YTiRh2 (P4/mmm)

YTiRh2 was built from YTiRu2 (P4/mmm) by replacing Ru by Rh.

We optimised the atoms and lattice with plane-wave r2SCAN, keeping the symmetry. For comparison we relaxed it with PBEsol.

Computing times, on virtual CPUs of a shared AMD EPYC server
Method | k-points | One run
r2SCAN | 12×12×6 | 30 s on 1 CPU
PBEsol | 12×12×6 | 22 s on 1 CPU
HSE12s | 10×10×5 | 35 s on 4 CPUs
HSE06 | 10×10×5 | 24 s on 4 CPUs
One run is the wall time to compute the 4-atom cell from scratch, at fixed geometry with those k-points, plus any analysis of its bands, orbitals and charges, which differs between methods.

The plasma energy is the unscreened one, from the bands' slopes on the Fermi surface, which was sampled on a fine grid of its own, and not on the k-mesh. It is not the plasmon's energy, which is shifted by transitions between bands. Among metals that have been measured, Drude fits to optical data mostly come within 10% of such values for simple and noble metals. They are up to about 40% lower for transition metals and their compounds, and lower still for strongly correlated ones. The mean over directions is a root mean square. The resistivity is only the part that phonons cause in a perfect, ordered crystal, by the Boltzmann equation with harmonic phonons and no thermal expansion. In tests, half of 74 compounds measured 1.1 to 2 times r2SCAN's value, or 1.2 to 2.1 times PBEsol's, in part from their defects. A quarter measured more, carbides often several times as much, and a few about a third less than was computed. The mean over directions is the inverse of the mean conductivity, and is near a polycrystal's value.

The crystal is tetragonal (P4/mmm). Its primitive cell in POSCAR format:
YTiRh2
1.0
3.1351 0 0
0 3.1351 0
0 0 7.0171
Ti Y Rh
1 1 2
Direct
0 0 0.5
0 0 0
0.5 0.5 0.2914
0.5 0.5 0.7086

Property | r2SCAN | PBEsol
Formation energy (eV/atom) | −0.817 | −0.746
Volume per atom (Å³) | 17.24 | 16.81
Resistivity from phonons at 300 K (mean over directions), in μΩ cm | n/a | 33.3
Drude plasma energy (mean over directions), in eV | 4.15 | 4.36

It has no band gap in r2SCAN, and the states at the Fermi level are mainly Ti d and Rh d. It has none in HSE12s or HSE06 either.

At 0 K, PBEsol finds no imaginary vibration in a supercell of 128 atoms.